LiBaSr3Bi3O12 (R-3m)

This crystal was modelled from LiBa4Ta3O12 (Im-3m) by replacing Ta by Bi, then replacing 75% of the Ba by Sr in an ordered pattern.

HSE06: hybrid DFT (VASP), gave the structure
r2SCAN: meta-GGA DFT (VASP), relaxed for itself

Computing times, on virtual CPUs of a shared Intel Xeon server
Method | k-points | One run
HSE06 (VASP) | 2×2×2 | 5 min on 16 CPUs
r2SCAN (VASP) | 4×4×4 | 3.3 min on 4 CPUs
mBJ (VASP) | 4×4×4 | 9.3 min on 2 CPUs
TASK (VASP) | 4×4×4 | 5 min on 2 CPUs
r2SCAN0 (VASP) | 2×2×2 | 3.8 min on 16 CPUs
One run is the wall time to compute the 20-atom cell from scratch, at fixed geometry with those k-points, plus any analysis of its bands, orbitals and charges, which differs between methods. Semilocal runs correct the energies, forces and stresses of HSE06 (VASP) for a coarse k-mesh, and a single run's time leaves them out.

A machine-learned potential finds that this structure, once disturbed, distorts and gains at least 74 meV per atom. Spin-orbit coupling is left out of the properties listed below, though the crystal holds Bi. The HSE06 k-mesh is coarse, which can put its gap about 0.05 eV off.

The crystal is trigonal (R-3m). Its primitive cell in fractional coordinates:
a, b, c = 7.262, 7.202, 7.262 Å; α, β, γ = 109.3°, 109.64°, 109.3°
Li 0 0 0
O 0.5021 0.7511 0.2511
O 0.4979 0.2489 0.7489
O 0.7489 0.5 0.2511
O 0.2511 0.5 0.7489
O 0.2511 0.7511 0.5021
O 0.7489 0.2489 0.4979
O 0 0.2581 0.265
O 0 0.7419 0.735
O 0.265 0.0069 0.265
O 0.735 0.9931 0.735
O 0.265 0.2581 0
O 0.735 0.7419 0
Sr 0.5 0.5 0.5
Sr 0.5 0 0
Sr 0 0 0.5
Ba 0 0.5 0
Bi 0 0.5 0.5
Bi 0.5 0 0.5
Bi 0.5 0.5 0

Method | Band gap (eV) | Formation energy (eV/atom) | Volume per atom (Å³) | Harmonic-mean electron mass (m_e)
HSE06 | 2.17 | −1.788 | 14.65 | 0.345
r2SCAN | 1.01 | −1.977 | 14.76 | 0.327

In HSE06 the gap is direct; the valence edge is mainly O p; the conduction edge is mainly O p and Bi s. r2SCAN0 typically makes a semiconductor's gap 0.7 eV too wide. The hybrid r2SCAN0 in the program VASP disagrees on the band gap, giving 3.09 eV. mBJ in the program VASP disagrees on the harmonic-mean electron mass, giving 0.461 m_e.

At 0 K, the machine-learned potential MACE-MPA-0+D3(BJ) finds it unstable, with imaginary vibration at the zone centre (down to 186i cm⁻¹).